Computed properties of MgIrCuAl (F-43m)

This crystal was derived from MgIrRhAl (F-43m) by replacing Rh by Cu.

r2SCAN: meta-GGA DFT (our DFT code), gave the structure
HSE06: hybrid DFT (our DFT code), relaxed for itself

Computing times, on virtual CPUs of a shared AMD EPYC server
Method | k-points | One run
r2SCAN (our DFT code) | 11×11×11 | 31 s on 1 CPU
MS2 (GPAW) | 11×11×11 | not given
HSE06 (our DFT code) | 9×9×9 | 42 s on 4 CPUs
One run is the wall time to compute the 4-atom cell from scratch, at fixed geometry with those k-points, plus any analysis of its bands, orbitals and charges, which differs between methods.

The plasma energy is the unscreened one, from the bands' slopes on the Fermi surface, which was sampled on a fine grid of its own, and not on the k-mesh. It is not the plasmon's energy, which is shifted by transitions between bands. Among metals that have been measured, Drude fits to optical data mostly come within 10% of such values for simple and noble metals. They are up to about 40% lower for transition metals and their compounds, and lower still for strongly correlated ones. Spin-orbit coupling can matter with Ir: in tests on metals with 5d elements, it lowered the plasma energy by 5% typically and 17% at most. The resistivity is only the part that phonons cause in a perfect, ordered crystal, by the Boltzmann equation with harmonic phonons and no thermal expansion. In tests, half of 74 compounds measured 1.1 to 2 times r2SCAN's value, or 1.2 to 2.1 times PBEsol's, in part from their defects. A quarter measured more, carbides often several times as much, and a few about a third less than was computed. Spin-orbit coupling is left out, and can matter with Ir: in tests with Ta, W, Re, Ir and Pt, leaving it out put the resistivity 4 to 36% low. HSE06 tends to make a metal's bands too wide and its moments too large, so a GGA is often nearer to measurement.

The crystal is cubic (F-43m). Its primitive cell in extended XYZ format, in Å:
4
Lattice="0 3.0293 3.0293 3.0293 0 3.0293 3.0293 3.0293 0" pbc="T T T"
Mg 0 0 0
Al 3.029 3.029 3.029
Cu 4.544 4.544 4.544
Ir 1.515 1.515 1.515

Property | r2SCAN | HSE06
Formation energy (eV/atom) | −0.485 | −0.524
Volume per atom (Å³) | 13.90 | 14.01
Resistivity from phonons at 300 K (mean over directions), in μΩ cm | 5.72 | n/a
Drude plasma energy (mean over directions), in eV | 7.16 | n/a

It has no band gap in r2SCAN. It has none in HSE06 either.

At 0 K, r2SCAN finds no imaginary vibration in a supercell of 256 atoms.